Ba6Zn6Ge3SnSi2 (P-62m)

This crystal was modelled from Ba2Zn2GeSn (P-6m2) by replacing 66.7% of the Sn by Si in an ordered pattern.

The geometry is from r2SCAN (VASP, 520 eV cutoff) under symmetry constraints. Single-point runs followed with SOGGA (VASP). Values from PBEsol (GPAW) and the machine-learned potential PET-MAD-S 1.6 follow a separate relaxation.

Computing times, on virtual CPUs of a shared Intel Xeon server
Method | k-points | One run
r2SCAN (VASP) | 5×5×4 | not given
r2SCAN (GPAW) | 5×5×4 | 25 min on 8 CPUs
PBEsol (GPAW) | 5×5×4 | 9 min on 8 CPUs
SOGGA (VASP) | 5×5×4 | not given
PET-MAD-S 1.6 | n/a | under 1 s on 1 CPU
One run is the wall time to compute the 18-atom cell from scratch, at fixed geometry with those k-points, plus any analysis of its bands, orbitals and charges, which differs between methods.

SOGGA is a GGA for solids, which keeps the gradient expansion to second order. The density of states is a broadened average over interpolated bands, and can be 20% or more from the value at the Fermi level itself.

{"space_group": "P-62m (No. 189)", "abc_angstrom": [7.696, 7.696, 9.843], "angles": [90, 90, 120], "sites": [["Zn", "2c", 0.3333, 0.6667, 0], ["Zn", "1a", 0, 0, 0], ["Zn", "3g", 0, 0.6468, 0.5], ["Ge", "3f", 0, 0.6669, 0], ["Si", "2d", 0.3333, 0.6667, 0.5], ["Sn", "1b", 0, 0, 0.5], ["Ba", "6i", 0, 0.3358, 0.247]]}

At 0 K, PET-MAD-S 1.6 finds no imaginary vibration in a supercell of 72 atoms.

Property | r2SCAN | PBEsol | PET-MAD-S 1.6 | SOGGA
Formation energy (eV/atom) | −0.556 | −0.462 | −0.577 | n/a
Volume per atom (Å³) | 28.05 | 27.18 | 27.85 | n/a
Bulk modulus (GPa) | n/a | n/a | 46 | n/a
Density of states within 0.4 eV of E_F (states/eV per atom) | 0.29 | 0.42 | n/a | 0.42

It has no band gap in r2SCAN.